Relaxed structures from a DFT study of interstitial Ar in BaTiO3 (R3m)

They can include metastable forms and reference structures, such as a clean host or a free molecule. Learned potentials proposed many of the starting structures, and made any amorphous part.

A periodic cell (1 Ar, 12 Ba, 36 O and 12 Ti atoms, charge +4), relaxed in DD-RSH-CAM:
61
Lattice="-5.6797 6.5584 -4.6628 2.8399 8.198 4.6628 5.6797 6.5584 -4.6628" pbc="T T T"
Ba 0.278 9.774 -6.948
O 1.486 12.274 -6.75
Ar -2.476 10.408 -6.662
Ti 0.294 12.978 -5.583
Ti -2.679 8.024 -5.53
Ba 0.033 16.358 -4.788
Ba 0.002 6.619 -4.699
O 4.243 9.049 -4.687
Ba -5.651 6.575 -4.631
O -4.295 9.027 -4.551
O -0.093 11.465 -4.564
Ba 2.977 11.515 -4.641
O 4.21 14.026 -4.573
O -2.86 6.554 -4.468
O -1.464 9.028 -4.501
O 1.318 9.126 -4.543
O 1.417 13.976 -4.547
O 2.771 16.424 -4.507
Ba -2.822 11.681 -4.227
Ti 5.795 9.994 -3.684
Ti -2.731 4.901 -3.459
Ti 0.079 9.834 -3.507
Ti 2.993 14.847 -3.504
Ba -0.066 3.38 -2.369
O 1.455 5.857 -2.387
Ba 2.799 8.335 -2.361
Ba 5.714 13.161 -2.446
O -2.794 3.321 -2.28
O -1.335 5.804 -2.261
O 4.604 6.532 -2.292
O 0.001 8.227 -2.259
O 6.922 10.557 -2.335
O 1.383 10.717 -2.276
O 4.172 10.705 -2.313
O 2.831 13.098 -2.265
Ba 0.036 13.152 -2.258
O 4.254 15.617 -2.32
O 5.377 7.769 -2.233
Ba -2.806 8.265 -2.214
O -1.539 15.387 -2.154
O -1.522 10.731 -2.115
O -2.923 13.049 -2.081
O 1.393 15.613 -2.059
Ti 0.103 6.617 -1.336
Ti 2.867 11.519 -1.35
Ti 5.882 16.457 -1.259
Ti -2.693 11.579 -1.02
O 5.624 14.884 -0.1
O 0.071 4.941 -0.016
O 1.426 7.423 0.026
Ba 0.036 9.871 -0.011
O 2.85 9.853 0.05
O 4.226 12.37 -0.028
O -1.432 12.338 0.146
O 1.343 12.389 0.117
O 4.19 7.434 0.221
O 6.957 12.447 0.194
Ti 5.487 13.343 0.734
Ti 2.821 8.292 0.976
O 4.757 10.059 2.246
O 1.382 9.098 2.352

A periodic cell (1 Ar, 12 Ba, 36 O and 12 Ti atoms, charge +3, net moment 1 μB), relaxed in DD-RSH-CAM:
61
Lattice="-5.6797 6.5584 -4.6628 2.8399 8.198 4.6628 5.6797 6.5584 -4.6628" pbc="T T T"
Ba 0.016 13.173 -9.279
O -1.362 11.897 -7.313
O 1.571 12.284 -6.891
O 1.495 17.25 -6.887
O 2.818 9.776 -6.8
O 0.129 14.679 -6.787
Ti 0.531 13.162 -5.808
Ti 2.702 8.342 -5.721
O 1.453 18.816 -4.702
Ba -0.101 6.663 -4.618
O 1.42 9.045 -4.561
O 0.068 11.557 -4.603
Ba 0.119 16.589 -4.644
O -2.829 6.541 -4.519
O 2.74 6.497 -4.49
O 4.244 8.992 -4.475
O -1.35 9.146 -4.545
Ba 2.949 11.465 -4.536
O 1.528 13.924 -4.527
O 4.281 13.961 -4.518
O 2.88 16.322 -4.504
Ar -1.336 14.049 -4.385
Ti 2.505 4.986 -3.535
Ti 5.673 9.816 -3.518
Ti -0.111 10.044 -3.544
Ti 2.962 14.849 -3.479
Ba -2.745 8.342 -2.348
Ba 2.67 8.344 -2.305
O -1.346 10.731 -2.317
Ba 5.596 13.111 -2.25
Ba 2.866 17.953 -2.297
O 2.774 3.245 -2.22
Ba -0.079 3.342 -2.238
O 1.427 5.732 -2.221
O -0.002 8.156 -2.156
O 1.445 10.707 -2.193
O 2.847 13.058 -2.158
O -2.849 13.164 -2.22
O 1.331 15.608 -2.229
O 4.205 15.581 -2.197
O -1.352 5.795 -2.15
O 4.209 10.632 -2.124
Ba 0.131 13.101 -2.105
O 4.254 6.203 -1.726
Ti -0.075 16.42 -1.294
Ti -0.1 6.658 -1.171
Ti 2.834 11.491 -1.197
Ti -2.949 11.661 -1.191
Ba -0.071 9.942 0
Ba 2.66 4.843 0.101
O 4.186 12.274 0.117
O -1.375 12.358 0.13
O 1.357 2.482 0.157
O -0.024 4.827 0.21
O 1.431 7.422 0.206
O 2.735 9.799 0.238
O 1.38 12.34 0.168
Ti 0.004 13.164 1.087
Ti 2.43 8.413 1.387
O 1.28 9.039 2.548
O 4.202 9.075 2.514

A periodic cell (1 Ar, 12 Ba, 36 O and 12 Ti atoms, charge +2), relaxed in DD-RSH-CAM:
61
Lattice="-5.6797 6.5584 -4.6628 2.8399 8.198 4.6628 5.6797 6.5584 -4.6628" pbc="T T T"
O -2.796 9.815 -6.915
O 2.803 9.839 -6.892
Ba 0.02 9.963 -6.927
O -1.405 12.362 -6.877
O 1.38 12.407 -6.925
Ti -0.079 13.26 -5.959
Ti -2.636 8.316 -5.859
Ba 5.606 6.584 -4.654
Ba 2.699 11.654 -4.68
O -2.774 6.533 -4.56
Ba 0.044 6.62 -4.614
O -1.492 9.042 -4.605
O 4.074 9.012 -4.612
O 1.4 14.082 -4.581
O 2.815 16.501 -4.568
O 2.785 6.5 -4.531
O 1.306 9.091 -4.534
O -0.042 11.446 -4.503
O 4.128 14.06 -4.528
O 1.43 18.94 -4.504
Ti 5.189 9.928 -3.613
Ti 2.782 14.931 -3.621
Ti -2.731 5.112 -3.466
Ti 0.072 9.937 -3.514
O -1.48 5.75 -2.275
Ba -2.746 8.18 -2.263
Ba 2.73 8.19 -2.271
O 4.152 10.652 -2.283
Ba 0.036 13.222 -2.348
Ba 5.515 13.356 -2.347
O 1.401 15.611 -2.263
O 1.317 5.746 -2.184
O -0.047 8.155 -2.199
O 5.53 8.229 -2.23
O -1.488 10.726 -2.16
O 1.371 10.694 -2.236
O -2.844 13.078 -2.159
O 2.795 13.071 -2.194
O 4.209 15.667 -2.226
Ar 6.914 10.83 -2.049
Ti 5.63 16.487 -1.31
Ti 0.084 6.606 -1.158
Ti 2.727 11.604 -1.182
Ti -2.488 11.696 -0.981
O 1.277 2.14 -0.422
Ba 2.899 5.028 -0.028
Ba 0.057 9.842 0.025
O -0.241 4.91 0.089
O 1.31 7.305 0.085
O 4.183 7.381 0.073
O 2.772 9.749 0.116
O 1.44 12.316 0.07
O 4.288 12.287 0.064
O -1.325 12.379 0.132
Ba 5.494 9.811 0.203
O 1.396 2.934 0.715
Ti 5.698 13.117 1.039
Ti 2.897 8.253 1.183
O 4.187 8.934 2.286
Ba 2.827 11.531 2.288
O 1.306 9.062 2.43

A periodic cell (1 Ar, 12 Ba, 36 O and 12 Ti atoms, charge +1, net moment 1 μB), relaxed in DD-RSH-CAM:
61
Lattice="-5.6797 6.5584 -4.6628 2.8399 8.198 4.6628 5.6797 6.5584 -4.6628" pbc="T T T"
Ba 0.057 13.177 -9.247
O 1.53 12.219 -6.969
Ba 0.067 9.766 -6.886
O -1.246 12.34 -6.863
O -2.703 9.79 -6.833
O 1.422 17.2 -6.835
Ti 2.786 8.211 -5.813
Ti -2.908 8.328 -5.739
Ti 0.044 13.057 -5.511
Ba 2.906 11.339 -4.772
O 1.433 13.978 -4.785
O 1.559 8.904 -4.667
O -4.138 8.997 -4.598
O -1.341 8.978 -4.576
O 0.066 11.475 -4.586
O -1.322 13.87 -4.558
O 2.986 6.434 -4.512
O -2.79 6.477 -4.526
Ba -0.042 6.634 -4.459
O 4.382 9.041 -4.549
Ba -2.864 11.476 -4.471
Ba 0.181 16.186 -4.519
O 2.917 16.309 -4.532
O 1.499 18.776 -4.488
Ti -2.903 5.002 -3.422
Ti -0.132 9.761 -3.337
Ti 5.58 9.803 -3.269
Ti 2.868 14.662 -3.267
Ti 3.128 5.151 -3.191
O 2.136 12.761 -2.891
O -2.721 3.175 -2.251
O -1.329 5.679 -2.275
O 1.633 5.677 -2.281
O 0.025 8.175 -2.275
O 5.662 8.292 -2.296
O 1.397 10.458 -2.299
O -1.349 10.559 -2.299
O 4.233 10.71 -2.306
Ba 5.921 13.129 -2.332
O 1.59 15.432 -2.282
O 4.414 15.624 -2.294
Ba -2.854 8.198 -2.204
Ba 2.841 8.222 -2.231
O -1.317 15.607 -2.211
Ba -0.058 3.258 -2.084
O -2.803 12.951 -2.104
Ba -0.22 13.175 -2.136
O 3.502 13.443 -1.794
Ti 2.553 11.573 -1.517
Ti -0.048 6.528 -0.99
Ti -2.92 11.486 -0.957
O 1.559 12.213 -0.15
O 0.088 4.971 0.025
O -1.321 7.283 0.058
O 1.502 7.373 0.087
O 2.916 9.723 0.111
Ba -0.007 9.842 0.086
O -1.354 12.237 0.132
Ar 4.34 12.056 0.183
Ti 2.812 8.337 1.169
O 1.565 8.957 2.401

A periodic cell (1 Ar, 12 Ba, 36 O and 12 Ti atoms), relaxed in DD-RSH-CAM:
61
Lattice="-5.6797 6.5584 -4.6628 2.8399 8.198 4.6628 5.6797 6.5584 -4.6628" pbc="T T T"
Ba 0.06 13.195 -9.229
O 1.524 12.227 -6.978
O -1.244 12.345 -6.887
O 1.43 17.261 -6.853
O -2.67 9.777 -6.826
Ti -2.886 8.339 -5.691
Ti 0.064 13.05 -5.543
Ba 2.895 11.297 -4.813
O 1.455 13.97 -4.839
O 1.54 8.903 -4.666
O 2.936 16.52 -4.693
O -4.127 9.019 -4.586
O -1.338 8.956 -4.587
O 0.059 11.424 -4.629
O -1.289 13.848 -4.584
O -2.779 6.516 -4.516
O 2.972 6.467 -4.502
O 4.397 9.054 -4.527
Ba -2.865 11.5 -4.497
O 4.302 13.819 -4.533
Ba 0.22 16.138 -4.48
O 1.481 18.841 -4.512
Ba -0.022 6.637 -4.421
Ti -2.912 5.008 -3.447
Ti -0.077 9.831 -3.366
Ti 5.553 9.835 -3.284
Ti 3.13 5.164 -3.216
Ti 2.87 14.337 -3.132
O 1.978 12.667 -2.993
O -1.336 10.604 -2.356
O 1.631 5.665 -2.277
O 5.678 8.317 -2.287
O 1.388 10.42 -2.298
O 4.215 10.732 -2.32
Ba 5.925 13.129 -2.304
O 1.635 15.357 -2.312
O 4.438 15.596 -2.289
Ba 2.902 17.908 -2.267
O -1.32 5.684 -2.245
O -0.006 8.141 -2.207
Ba -2.826 8.223 -2.205
Ba 2.835 8.244 -2.177
O -2.798 13.076 -2.2
O -1.316 15.613 -2.187
Ba -0.072 3.257 -2.067
Ba -0.25 13.193 -2.122
O 3.564 13.391 -1.664
Ti 2.57 11.708 -1.577
Ti 5.605 16.371 -1.172
Ti -0.061 6.56 -0.979
Ti -2.956 11.473 -0.994
O 1.551 12.24 -0.163
O 0.082 4.954 0.042
O 1.458 7.364 0.096
Ba 0.004 9.863 0.065
O -1.326 12.315 0.128
O 2.927 9.659 0.174
Ar 4.349 11.96 0.232
Ti 2.808 8.293 1.258
O 1.542 8.976 2.447
O 0.108 11.365 2.393

A periodic cell (12 Ba, 36 O and 12 Ti atoms), relaxed in DD-RSH-CAM:
60
Lattice="-5.6797 6.5584 -4.6628 2.8399 8.198 4.6628 5.6797 6.5584 -4.6628" pbc="T T T"
O 1.466 12.253 -6.97
O -2.834 9.763 -6.891
Ba -0.081 9.817 -6.945
O 2.845 9.764 -6.898
O -1.374 12.296 -6.903
O 1.463 17.239 -6.912
Ti -3.004 8.258 -5.819
Ti 2.674 8.256 -5.823
Ti -0.162 13.02 -5.711
O -2.831 6.482 -4.563
Ba -0.085 6.541 -4.611
O 2.845 6.484 -4.564
Ba 5.6 6.54 -4.607
O -4.223 8.978 -4.637
O -1.383 9.018 -4.574
O 1.464 8.977 -4.644
O 4.298 9.017 -4.571
Ba 2.759 11.442 -4.588
O 0.005 11.511 -4.645
O -1.374 13.903 -4.647
O 1.458 13.949 -4.588
O 2.845 16.426 -4.65
O 1.463 18.809 -4.642
Ti -3.005 4.975 -3.49
Ti 2.677 4.977 -3.499
Ti -0.167 9.741 -3.391
Ti 5.514 9.74 -3.389
Ti 2.671 14.673 -3.394
Ba -0.085 3.26 -2.283
O 1.46 5.696 -2.309
Ba -2.921 8.163 -2.257
O 0.005 8.234 -2.32
Ba 2.757 8.159 -2.259
O 5.683 8.237 -2.316
O -1.375 10.625 -2.324
O 4.305 10.624 -2.319
O -2.833 13.14 -2.305
Ba -0.081 13.083 -2.26
O 2.842 13.148 -2.325
Ba 5.591 13.085 -2.268
O 1.464 15.531 -2.305
O -1.377 5.734 -2.242
O 1.467 10.669 -2.245
O -1.377 15.581 -2.233
O 4.304 15.58 -2.241
Ti -0.167 6.454 -1.058
Ti -3.01 11.397 -1.065
Ti 2.676 11.377 -1.061
O 0.007 4.953 0.014
O -1.372 7.344 0.005
O 2.846 9.861 0.02
O 1.469 12.245 0.019
Ba 2.757 4.888 0.07
O 1.47 7.396 0.088
Ba -0.089 9.794 0.069
Ba 5.599 9.801 0.069
O -1.373 12.297 0.092
O 4.305 12.303 0.093
Ti 2.674 8.109 1.275
O 1.466 8.971 2.359

A periodic cell (1 Ar, 12 Ba, 36 O and 12 Ti atoms, charge +2), relaxed in HSE06:
61
Lattice="-5.6797 6.5584 -4.6628 2.8399 8.198 4.6628 5.6797 6.5584 -4.6628" pbc="T T T"
O -1.262 12.003 -7.411
Ba 0.002 9.83 -6.978
O -2.84 9.788 -6.905
O 2.86 9.818 -6.859
O 1.596 12.301 -6.934
O 0.187 14.739 -6.884
O -1.443 12.767 -6.25
Ti 0.456 13.181 -5.925
Ti 2.695 8.346 -5.788
Ba -5.639 6.63 -4.657
Ba 0.147 16.624 -4.675
O 1.5 18.855 -4.737
O -2.77 6.534 -4.553
O 2.773 6.557 -4.599
Ba -0.039 6.65 -4.646
O -4.231 9.044 -4.575
O 1.478 9.044 -4.59
O -1.306 9.121 -4.576
O 0.162 11.512 -4.569
Ba 2.95 11.505 -4.591
O 1.525 13.935 -4.606
O 4.314 13.975 -4.567
O 2.9 16.358 -4.559
O 4.321 9.036 -4.526
Ar -1.238 14.101 -4.361
Ti 2.649 5.063 -3.564
Ti 5.688 9.845 -3.555
Ti -0.068 10.023 -3.544
Ti 2.901 14.892 -3.513
Ba -2.724 8.324 -2.37
Ba -0.007 3.374 -2.282
O 1.491 5.753 -2.277
Ba 2.782 8.307 -2.335
O -4.126 10.717 -2.252
O -1.307 10.723 -2.315
Ba 5.625 13.137 -2.302
O -2.785 13.186 -2.264
O 1.42 15.578 -2.299
O 4.249 15.619 -2.256
O -1.302 5.802 -2.191
O 0.058 8.176 -2.199
O 4.299 10.64 -2.196
O 1.52 10.692 -2.19
O 2.899 13.06 -2.194
O -1.429 15.647 -2.178
Ba 0.195 13.083 -2.121
Ti -0.062 16.448 -1.284
Ti -0.064 6.678 -1.188
Ti 2.89 11.496 -1.214
Ti -2.904 11.668 -1.229
Ba -0.04 9.931 -0.018
Ba 2.738 4.864 0.06
O 1.46 12.329 0.131
O 4.299 12.295 0.081
O -1.317 12.353 0.095
O 0.041 4.865 0.152
O 1.483 7.44 0.164
O 2.824 9.819 0.196
Ti 0.047 13.152 1.068
Ti 2.488 8.422 1.345
O 1.33 9.071 2.487

A periodic cell (1 Ar, 12 Ba, 36 O and 12 Ti atoms, charge +4), relaxed in r2SCAN:
61
Lattice="-5.6797 6.5584 -4.6628 2.8399 8.198 4.6628 5.6797 6.5584 -4.6628" pbc="T T T"
Ba 0.265 9.803 -6.96
O 1.478 12.284 -6.796
Ar -2.475 10.36 -6.68
Ti 0.246 12.989 -5.577
Ti -2.682 8.037 -5.549
Ba 0.037 16.352 -4.803
Ba 0.002 6.62 -4.677
O 2.784 6.698 -4.738
O 4.247 9.063 -4.658
Ba -5.649 6.574 -4.649
O -4.284 9.03 -4.564
O 1.344 9.114 -4.565
O -0.103 11.452 -4.589
Ba 2.941 11.518 -4.606
O 1.423 13.972 -4.557
O 4.24 14 -4.599
O -2.85 6.552 -4.495
O -1.457 9.029 -4.521
O -1.454 13.973 -4.491
O 2.789 16.435 -4.547
Ba -2.852 11.664 -4.281
Ti 5.77 9.982 -3.63
Ti 0.064 9.831 -3.469
Ti 2.964 14.856 -3.474
Ti -2.726 4.923 -3.431
Ba 5.701 13.166 -2.399
O -2.793 3.33 -2.281
Ba -0.071 3.401 -2.338
O -1.367 5.803 -2.271
O 1.467 5.84 -2.344
O 4.559 6.497 -2.332
O 5.358 7.79 -2.277
O -0.021 8.228 -2.262
Ba 2.768 8.339 -2.333
O 6.975 10.588 -2.304
O 1.385 10.719 -2.272
O 4.208 10.69 -2.294
O 2.847 13.117 -2.261
O 4.261 15.618 -2.32
Ba -2.829 8.25 -2.221
O -1.491 10.717 -2.174
Ba 0.044 13.13 -2.25
O -1.519 15.354 -2.165
O -2.903 13.109 -2.145
O 1.423 15.614 -2.132
Ti 2.866 11.528 -1.289
Ti 0.069 6.63 -1.242
Ti 5.86 16.474 -1.224
Ti -2.711 11.574 -1.05
O 0.041 4.945 0.012
O 1.408 7.424 0.031
Ba 0.021 9.882 0.006
O 4.246 12.354 0.011
O 2.85 9.863 0.066
O -1.427 12.337 0.104
O 1.382 12.371 0.093
O 6.999 12.435 0.176
Ti 5.513 13.357 0.791
Ti 2.835 8.261 1.012
O 4.75 10.067 2.211
O 1.393 9.098 2.36

A periodic cell (1 Ar, 12 Ba, 36 O and 12 Ti atoms, charge +2), relaxed in DD-RSH-CAM:
61
Lattice="-5.6797 6.5584 -4.6628 2.8399 8.198 4.6628 5.6797 6.5584 -4.6628" pbc="T T T"
O -1.295 11.987 -7.428
Ba -0.006 9.837 -6.984
O -2.85 9.769 -6.904
O 2.856 9.811 -6.858
O 1.589 12.303 -6.942
O 0.214 14.742 -6.872
O -1.403 12.761 -6.275
Ti 0.481 13.187 -5.92
Ti 2.679 8.327 -5.808
O 1.508 18.844 -4.755
Ba 0.154 16.634 -4.676
O 2.754 6.558 -4.605
Ba -0.052 6.656 -4.638
O -4.217 9.038 -4.581
O 1.486 9.042 -4.595
O -1.287 9.132 -4.57
O 0.18 11.52 -4.565
Ba 2.955 11.488 -4.588
O 1.537 13.938 -4.597
O 4.314 13.97 -4.566
O -2.772 6.53 -4.548
O 4.342 9.04 -4.508
O 2.903 16.347 -4.548
Ar -1.242 14.1 -4.373
Ti 2.624 5.072 -3.56
Ti 5.693 9.841 -3.552
Ti -0.048 10.034 -3.551
Ti 2.881 14.898 -3.504
Ba -2.709 8.341 -2.373
Ba -0.014 3.374 -2.281
O 1.496 5.752 -2.28
Ba 2.778 8.308 -2.34
O -4.111 10.722 -2.26
O -1.292 10.732 -2.325
Ba 5.618 13.134 -2.304
O -2.791 13.197 -2.268
O 1.424 15.575 -2.306
O 4.246 15.624 -2.25
O -1.306 5.802 -2.183
O 0.059 8.169 -2.186
O 4.304 10.639 -2.187
O 1.527 10.695 -2.189
O 2.896 13.048 -2.187
O -1.43 15.64 -2.176
Ba 0.191 13.091 -2.125
Ti -0.085 16.446 -1.277
Ti -0.087 6.688 -1.168
Ti 2.895 11.497 -1.209
Ti -2.901 11.677 -1.241
Ba 0.028 0.067 0.012
Ba 2.743 4.869 0.046
Ba -0.037 9.936 -0.024
O 1.45 12.336 0.133
O 4.29 12.291 0.08
O -1.313 12.361 0.093
O 0.043 4.857 0.156
O 1.476 7.45 0.17
O 2.818 9.812 0.204
Ti 0.044 13.15 1.066
Ti 2.483 8.422 1.35
O 1.33 9.072 2.492

A periodic cell (1 Ar, 12 Ba, 36 O and 12 Ti atoms, charge +3, atomic moments summing to 0.9 μB), relaxed in r2SCAN:
61
Lattice="-5.6797 6.5584 -4.6628 2.8399 8.198 4.6628 5.6797 6.5584 -4.6628" pbc="T T T"
O 2.842 9.844 -6.863
Ba 0.062 9.937 -6.888
O -1.371 12.353 -6.879
O 1.442 12.38 -6.904
O -2.809 9.795 -6.839
Ti 0.019 13.245 -5.858
Ti -2.538 8.23 -5.833
O -4.346 8.576 -4.979
Ba 5.596 6.496 -4.585
Ba 0.085 6.599 -4.556
O -1.427 9.028 -4.568
O 4.112 8.982 -4.574
Ba -2.675 11.616 -4.649
Ba 2.767 11.602 -4.618
O -1.415 13.967 -4.586
O 1.435 14.027 -4.598
O 2.872 16.455 -4.563
O 2.813 6.501 -4.513
O -2.755 6.557 -4.546
O 1.378 9.06 -4.536
O 0.031 11.481 -4.523
O 4.22 13.986 -4.536
O 1.438 18.876 -4.486
Ti 2.878 14.868 -3.572
Ti 5.194 9.845 -3.478
Ti 0.133 9.923 -3.455
Ti -2.713 5.081 -3.391
Ba 0.008 3.326 -2.298
O 5.66 8.265 -2.276
Ba 0.081 13.187 -2.299
Ba 5.6 13.297 -2.278
O -1.412 15.492 -2.307
O 1.493 15.579 -2.262
O -1.42 5.74 -2.22
O 1.393 5.727 -2.169
Ba -2.687 8.169 -2.235
O 0.013 8.16 -2.185
Ba 2.767 8.179 -2.208
O 4.179 10.65 -2.2
O -1.434 10.704 -2.168
O 1.406 10.679 -2.219
O 2.845 13.091 -2.192
O 4.245 15.623 -2.232
Ar 7.001 10.774 -2.067
O -2.821 13.074 -2.15
Ti 5.643 16.457 -1.248
Ti 0.128 6.601 -1.096
Ti 2.798 11.618 -1.08
Ti -2.469 11.655 -0.947
O 1.383 7.317 0.12
Ba 0.094 9.841 0.074
O 1.457 12.322 0.12
O 4.276 12.281 0.102
O -0.119 4.858 0.17
O 2.814 9.785 0.153
Ba 5.57 9.825 0.228
O -1.294 12.362 0.168
O 1.445 2.996 0.577
Ti 5.728 13.126 1.145
Ti 2.931 8.266 1.258
O 1.373 9.05 2.469
